Relaxed structures: Ta4CN

Films of Ta4CN with (010) faces were cut to different thicknesses. Each has the bulk's composition, and bare surfaces. Indices refer to the conventional cell of the ordered crystal (C2/m). On the hexagonal axes of the simpler crystal in which C and N aren't told apart, (010) is of the type {11-20}. The in-plane lattice was held at the bulk's, and all atoms relaxed.

Ta4CN (C2/m), relaxed in r2SCAN+D3(BJ):
{"group": "C2/m", "cell": {"a": 11.128, "b": 3.087, "c": 5.349, "beta": 118.7}, "sites": [["C", "2a", 0, 0, 0], ["N", "2d", 0, 0.5, 0.5], ["Ta", "4i", 0.1268, 0.5, 0.9597], ["Ta", "4i", 0.128, 0, 0.4594]]}

The (010) surface of Ta4CN (C2/m), 4.6 Å film, relaxed in r2SCAN:
18
Lattice="9.791 0.0007 0 -0.003 5.3692 0 0 0 16.0889" pbc="T T F"
C 4.894 2.685 6.509
Ta 1.172 1.038 6.65
Ta 6.048 0.951 6.608
N -0.002 2.685 6.621
Ta 8.616 4.332 6.65
Ta 3.74 4.419 6.608
C 0 0 8.044
N 4.896 0 8.044
Ta 8.425 1.7 8.044
Ta 3.585 1.789 8.044
Ta 6.203 3.581 8.044
Ta 1.363 3.67 8.044
Ta 1.172 1.038 9.439
Ta 8.616 4.332 9.439
Ta 6.048 0.951 9.481
N -0.002 2.685 9.468
Ta 3.74 4.419 9.481
C 4.894 2.685 9.58

The (010) surface of Ta4CN (C2/m), 4.6 Å film, relaxed in PBEsol:
18
Lattice="9.7253 0.0003 0 -0.0032 5.3514 0 0 0 16.0889" pbc="T T F"
C 4.861 2.676 6.514
Ta 6.033 0.96 6.636
N -0.002 2.676 6.603
Ta 3.689 4.391 6.636
Ta 1.168 1.032 6.657
Ta 8.554 4.32 6.657
C 0 0 8.044
N 4.863 0 8.044
Ta 8.386 1.711 8.044
Ta 3.57 1.776 8.044
Ta 1.336 3.64 8.044
Ta 6.152 3.576 8.044
Ta 1.168 1.032 9.432
Ta 8.554 4.32 9.432
Ta 6.033 0.96 9.453
N -0.002 2.676 9.486
Ta 3.689 4.391 9.453
C 4.861 2.676 9.575

The (010) surface of Ta4CN (C2/m), 4.6 Å film, relaxed in r2SCAN+D3(BJ):
18
Lattice="9.7559 0.0006 0 -0.003 5.3519 0 0 0 16.0889" pbc="T T F"
C 4.876 2.676 6.51
Ta 6.03 0.945 6.604
Ta 1.165 1.025 6.64
N -0.002 2.676 6.621
Ta 8.588 4.327 6.64
Ta 3.723 4.408 6.604
C 0 0 8.044
N 4.878 0 8.044
Ta 8.394 1.697 8.044
Ta 3.568 1.779 8.044
Ta 6.185 3.574 8.044
Ta 1.359 3.655 8.044
Ta 1.165 1.025 9.449
Ta 8.588 4.327 9.449
Ta 6.03 0.945 9.485
N -0.002 2.676 9.468
Ta 3.723 4.408 9.485
C 4.876 2.676 9.579

The (010) surface of Ta4CN (C2/m), 6.2 Å film, relaxed in r2SCAN:
24
Lattice="9.791 0.0007 0 -0.003 5.3692 0 0 0 17.6334" pbc="T T F"
C 4.894 2.685 6.487
Ta 1.23 1.032 6.637
Ta 6.158 1.007 6.641
N -0.002 2.685 6.574
Ta 8.558 4.338 6.637
Ta 3.63 4.362 6.641
C 0 0 8.026
N 4.896 0 8.002
Ta 8.51 1.723 7.979
Ta 3.643 1.751 7.987
Ta 1.278 3.647 7.979
Ta 6.145 3.619 7.987
Ta 1.251 0.934 9.646
N -0.002 2.685 9.632
C 4.894 2.685 9.607
Ta 8.537 4.436 9.646
Ta 6.175 0.962 9.654
Ta 3.613 4.408 9.654
Ta 3.664 1.653 10.996
Ta 8.527 1.678 10.992
Ta 1.261 3.692 10.992
Ta 6.124 3.717 10.996
C 0 0 11.147
N 4.896 0 11.059

The (010) surface of Ta4CN (C2/m), 6.2 Å film, relaxed in PBEsol:
24
Lattice="9.7253 0.0003 0 -0.0032 5.3514 0 0 0 17.6334" pbc="T T F"
C 4.861 2.676 6.505
Ta 1.202 1.018 6.634
Ta 6.097 0.988 6.648
N -0.002 2.676 6.565
Ta 8.52 4.334 6.634
Ta 3.625 4.364 6.648
C 0 0 8.045
N 4.863 0 8.036
Ta 3.62 1.75 8.002
Ta 8.46 1.726 7.988
Ta 1.262 3.626 7.988
Ta 6.102 3.602 8.002
Ta 1.241 0.926 9.631
Ta 6.127 0.95 9.645
N -0.002 2.676 9.598
C 4.861 2.676 9.588
Ta 3.595 4.402 9.645
Ta 8.481 4.425 9.631
Ta 3.659 1.658 10.999
Ta 8.489 1.688 10.985
Ta 1.233 3.663 10.985
Ta 6.063 3.694 10.999
C 0 0 11.128
N 4.863 0 11.069

The (010) surface of Ta4CN (C2/m), 6.2 Å film, relaxed in r2SCAN+D3(BJ):
24
Lattice="9.7559 0.0006 0 -0.003 5.3519 0 0 0 17.6334" pbc="T T F"
C 4.876 2.676 6.492
Ta 1.223 1.021 6.628
Ta 6.131 0.993 6.633
N -0.002 2.676 6.569
Ta 8.53 4.331 6.628
Ta 3.622 4.36 6.633
C 0 0 8.03
N 4.878 0 8.013
Ta 3.627 1.745 7.991
Ta 8.477 1.719 7.978
Ta 1.276 3.634 7.978
Ta 6.126 3.607 7.991
Ta 1.25 0.931 9.642
N -0.002 2.676 9.621
C 4.876 2.676 9.603
Ta 8.503 4.422 9.642
Ta 6.156 0.958 9.655
Ta 3.597 4.394 9.655
Ta 3.653 1.655 11.006
Ta 8.501 1.684 11.001
Ta 1.252 3.668 11.001
Ta 6.1 3.698 11.006
C 0 0 11.141
N 4.878 0 11.065

The (010) surface of Ta4CN (C2/m), 7.7 Å film, relaxed in r2SCAN:
30
Lattice="9.791 0.0007 0 -0.003 5.3692 0 0 0 19.1779" pbc="T T F"
C 4.894 2.685 6.515
Ta 1.19 1.019 6.616
Ta 6.11 0.961 6.615
N -0.002 2.685 6.61
Ta 3.678 4.409 6.615
Ta 8.598 4.351 6.616
C 0 0 8.023
N 4.896 0 8.027
Ta 8.465 1.717 7.986
Ta 3.61 1.762 7.987
Ta 6.178 3.608 7.987
Ta 1.323 3.653 7.986
Ta 1.195 0.932 9.589
Ta 6.106 0.922 9.589
N -0.002 2.685 9.589
C 4.894 2.685 9.589
Ta 3.682 4.448 9.589
Ta 8.593 4.438 9.589
C 0 0 11.155
N 4.896 0 11.151
Ta 8.465 1.717 11.192
Ta 3.61 1.762 11.191
Ta 6.178 3.608 11.191
Ta 1.323 3.653 11.192
Ta 1.19 1.019 12.562
Ta 6.11 0.961 12.563
N -0.002 2.685 12.567
Ta 3.678 4.409 12.563
Ta 8.598 4.351 12.562
C 4.894 2.685 12.663

The (010) surface of Ta4CN (C2/m), 7.7 Å film, relaxed in PBEsol:
30
Lattice="9.7253 0.0003 0 -0.0032 5.3514 0 0 0 19.1779" pbc="T T F"
C 4.861 2.676 6.526
Ta 1.179 1.013 6.624
Ta 6.071 0.962 6.633
N -0.002 2.676 6.606
Ta 8.544 4.339 6.624
Ta 3.651 4.389 6.633
C 0 0 8.03
N 4.863 0 8.026
Ta 8.422 1.721 8.003
Ta 3.591 1.755 8
Ta 1.3 3.631 8.003
Ta 6.131 3.597 8
Ta 1.189 0.92 9.589
Ta 6.057 0.91 9.589
N -0.002 2.676 9.589
C 4.861 2.676 9.589
Ta 3.665 4.442 9.589
Ta 8.533 4.431 9.589
C 0 0 11.148
N 4.863 0 11.152
Ta 8.422 1.721 11.175
Ta 3.591 1.755 11.178
Ta 1.3 3.631 11.175
Ta 6.131 3.597 11.178
Ta 6.071 0.962 12.545
Ta 3.651 4.389 12.545
Ta 1.179 1.013 12.554
N -0.002 2.676 12.571
Ta 8.544 4.339 12.554
C 4.861 2.676 12.652

The (010) surface of Ta4CN (C2/m), 7.7 Å film, relaxed in r2SCAN+D3(BJ):
30
Lattice="9.7559 0.0006 0 -0.003 5.3519 0 0 0 19.1779" pbc="T T F"
C 4.876 2.676 6.514
Ta 1.187 1.009 6.611
Ta 6.089 0.953 6.61
N -0.002 2.676 6.609
Ta 8.566 4.344 6.611
Ta 3.664 4.399 6.61
C 0 0 8.026
N 4.878 0 8.028
Ta 8.435 1.714 7.988
Ta 3.595 1.757 7.989
Ta 1.318 3.639 7.988
Ta 6.157 3.596 7.989
Ta 1.195 0.927 9.589
Ta 6.087 0.916 9.589
N -0.002 2.676 9.589
C 4.876 2.676 9.589
Ta 3.666 4.436 9.589
Ta 8.558 4.426 9.589
N 4.878 0 11.15
C 0 0 11.152
Ta 8.435 1.714 11.19
Ta 3.595 1.757 11.189
Ta 1.318 3.639 11.19
Ta 6.157 3.596 11.189
Ta 1.187 1.009 12.566
Ta 6.089 0.953 12.568
N -0.002 2.676 12.569
Ta 8.566 4.344 12.566
Ta 3.664 4.399 12.568
C 4.876 2.676 12.664

The (010) surface of Ta4CN (C2/m), 9.3 Å film, relaxed in r2SCAN:
36
Lattice="9.791 0.0007 0 -0.003 5.3692 0 0 0 20.7223" pbc="T T F"
C 4.894 2.685 6.531
Ta 1.209 1.012 6.626
Ta 6.119 0.953 6.629
N -0.002 2.685 6.604
Ta 3.669 4.417 6.629
Ta 8.579 4.358 6.626
C 0 0 8.035
N 4.896 0 8.05
Ta 8.471 1.717 7.964
Ta 3.618 1.761 7.995
Ta 6.17 3.608 7.995
Ta 1.317 3.653 7.964
Ta 1.218 0.924 9.579
Ta 6.143 0.931 9.609
N -0.002 2.685 9.574
C 4.894 2.685 9.575
Ta 3.645 4.439 9.609
Ta 8.57 4.446 9.579
C 0 0 11.148
N 4.896 0 11.148
Ta 3.676 1.761 11.143
Ta 8.542 1.755 11.114
Ta 1.246 3.615 11.114
Ta 6.112 3.609 11.143
Ta 1.276 0.923 12.728
N -0.002 2.685 12.673
C 4.894 2.685 12.688
Ta 8.512 4.446 12.728
Ta 6.214 0.969 12.758
Ta 3.574 4.401 12.758
N 4.896 0 14.118
Ta 3.685 1.673 14.096
Ta 8.566 1.732 14.093
Ta 1.222 3.638 14.093
Ta 6.103 3.697 14.096
C 0 0 14.192

The (010) surface of Ta4CN (C2/m), 9.3 Å film, relaxed in PBEsol:
36
Lattice="9.7253 0.0003 0 -0.0032 5.3514 0 0 0 20.7223" pbc="T T F"
C 4.861 2.676 6.544
Ta 1.19 1.006 6.634
Ta 6.075 0.953 6.648
N -0.002 2.676 6.603
Ta 8.532 4.346 6.634
Ta 3.647 4.399 6.648
C 0 0 8.046
Ta 8.425 1.721 7.987
Ta 3.598 1.756 8.013
Ta 1.297 3.631 7.987
Ta 6.124 3.596 8.013
N 4.863 0 8.058
Ta 1.21 0.915 9.582
Ta 6.091 0.919 9.611
N -0.002 2.676 9.566
C 4.861 2.676 9.575
Ta 3.632 4.433 9.611
Ta 8.512 4.437 9.582
C 0 0 11.147
Ta 3.651 1.761 11.14
Ta 8.496 1.757 11.111
Ta 1.226 3.594 11.111
Ta 6.071 3.591 11.14
N 4.863 0 11.157
Ta 1.263 0.92 12.709
Ta 6.162 0.955 12.735
N -0.002 2.676 12.665
C 4.861 2.676 12.677
Ta 3.561 4.396 12.735
Ta 8.459 4.431 12.709
N 4.863 0 14.119
Ta 3.671 1.67 14.089
Ta 8.512 1.723 14.074
Ta 1.211 3.629 14.074
Ta 6.052 3.682 14.089
C 0 0 14.179

The (010) surface of Ta4CN (C2/m), 9.3 Å film, relaxed in r2SCAN+D3(BJ):
36
Lattice="9.7559 0.0006 0 -0.003 5.3519 0 0 0 20.7223" pbc="T T F"
C 4.876 2.676 6.532
Ta 6.098 0.946 6.626
Ta 1.205 1.002 6.622
N -0.002 2.676 6.604
Ta 3.655 4.407 6.626
Ta 8.548 4.35 6.622
C 0 0 8.038
Ta 8.44 1.714 7.968
Ta 3.602 1.756 7.998
Ta 1.313 3.639 7.968
Ta 6.151 3.597 7.998
N 4.878 0 8.051
Ta 1.217 0.92 9.581
Ta 6.122 0.926 9.61
N -0.002 2.676 9.573
C 4.876 2.676 9.574
Ta 3.63 4.426 9.61
Ta 8.535 4.432 9.581
C 0 0 11.148
N 4.878 0 11.149
Ta 3.659 1.756 11.141
Ta 8.51 1.751 11.112
Ta 1.243 3.602 11.112
Ta 6.094 3.597 11.141
Ta 1.274 0.92 12.725
N -0.002 2.676 12.671
C 4.876 2.676 12.684
Ta 8.479 4.432 12.725
Ta 6.193 0.963 12.754
Ta 3.56 4.389 12.754
N 4.878 0 14.118
Ta 3.672 1.674 14.1
Ta 8.534 1.731 14.096
Ta 1.219 3.621 14.096
Ta 6.081 3.679 14.1
C 0 0 14.19
